Relaxed structures: Y2Rh3Cu

The amount of Au in Y2Rh3Cu was varied, by putting it in place of one Cu atom in cells of 48 and 24 atoms. In each cell the atoms and the lattice relaxed.

Au substituting for Cu in Y2Rh3Cu (R-3m), 12.5% Au, relaxed in r2SCAN:
{"group": "R-3m", "cell": {"a": 10.804, "c": 24.708}, "sites": [["Au", "3a", 0, 0, 0], ["Cu", "3b", 0, 0, 0.5], ["Cu", "9d", 0, 0.5, 0.5], ["Cu", "9e", 0, 0.5, 0], ["Rh", "18h", 0.0833, 0.1666, 0.4167], ["Rh", "18h", 0.0842, 0.1683, 0.9133], ["Rh", "36i", 0.0003, 0.2504, 0.7496], ["Y", "6c", 0, 0, 0.1875], ["Y", "6c", 0, 0, 0.3142], ["Y", "18h", 0.0005, 0.5003, 0.8144], ["Y", "18h", 0.0015, 0.5008, 0.3135]]}

Au substituting for Cu in Y2Rh3Cu (R-3m), 12.5% Au, relaxed in PBEsol:
{"group": "R-3m", "cell": {"a": 10.703, "c": 24.616}, "sites": [["Au", "3a", 0, 0, 0], ["Cu", "3b", 0, 0, 0.5], ["Cu", "9d", 0, 0.5, 0.5], ["Cu", "9e", 0, 0.5, 0], ["Rh", "18h", 0.0833, 0.1666, 0.4167], ["Rh", "18h", 0.0842, 0.1683, 0.9135], ["Rh", "36i", 0.0002, 0.2503, 0.7497], ["Y", "6c", 0, 0, 0.1876], ["Y", "6c", 0, 0, 0.3138], ["Y", "18h", 0.0004, 0.5002, 0.814], ["Y", "18h", 0.0015, 0.5008, 0.3133]]}

Au substituting for Cu in Y2Rh3Cu (R-3m), 12.5% Au, relaxed in HSE06:
{"group": "R-3m", "cell": {"a": 10.818, "c": 24.587}, "sites": [["Au", "3a", 0, 0, 0], ["Cu", "3b", 0, 0, 0.5], ["Cu", "9d", 0, 0.5, 0.5], ["Cu", "9e", 0, 0.5, 0], ["Rh", "18h", 0.0832, 0.1665, 0.4167], ["Rh", "18h", 0.0841, 0.1682, 0.9134], ["Rh", "36i", 0.0003, 0.2505, 0.7497], ["Y", "6c", 0, 0, 0.1869], ["Y", "6c", 0, 0, 0.3146], ["Y", "18h", 0.0008, 0.5004, 0.8148], ["Y", "18h", 0.0014, 0.5007, 0.3139]]}

Au substituting for Cu in Y2Rh3Cu (R-3m), 25% Au, relaxed in r2SCAN:
{"group": "R-3m", "cell": {"a": 10.806, "c": 12.442}, "sites": [["Au", "3a", 0, 0, 0], ["Cu", "9e", 0, 0.5, 0], ["Rh", "18g", 0, 0.2505, 0.5], ["Rh", "18h", 0.0841, 0.1682, 0.1733], ["Y", "6c", 0, 0, 0.3746], ["Y", "18h", 0.0021, 0.501, 0.3723]]}

Au substituting for Cu in Y2Rh3Cu (R-3m), 25% Au, relaxed in PBEsol:
{"group": "R-3m", "cell": {"a": 10.706, "c": 12.393}, "sites": [["Au", "3a", 0, 0, 0], ["Cu", "9e", 0, 0.5, 0], ["Rh", "18g", 0, 0.2504, 0.5], ["Rh", "18h", 0.0841, 0.1682, 0.1729], ["Y", "6c", 0, 0, 0.375], ["Y", "18h", 0.0019, 0.501, 0.3729]]}

Au substituting for Cu in Y2Rh3Cu (R-3m), 25% Au, relaxed in HSE06:
{"group": "R-3m", "cell": {"a": 10.818, "c": 12.377}, "sites": [["Au", "3a", 0, 0, 0], ["Cu", "9e", 0, 0.5, 0], ["Rh", "18g", 0, 0.2507, 0.5], ["Rh", "18h", 0.084, 0.1681, 0.1731], ["Y", "6c", 0, 0, 0.3736], ["Y", "18h", 0.0023, 0.5011, 0.3715]]}
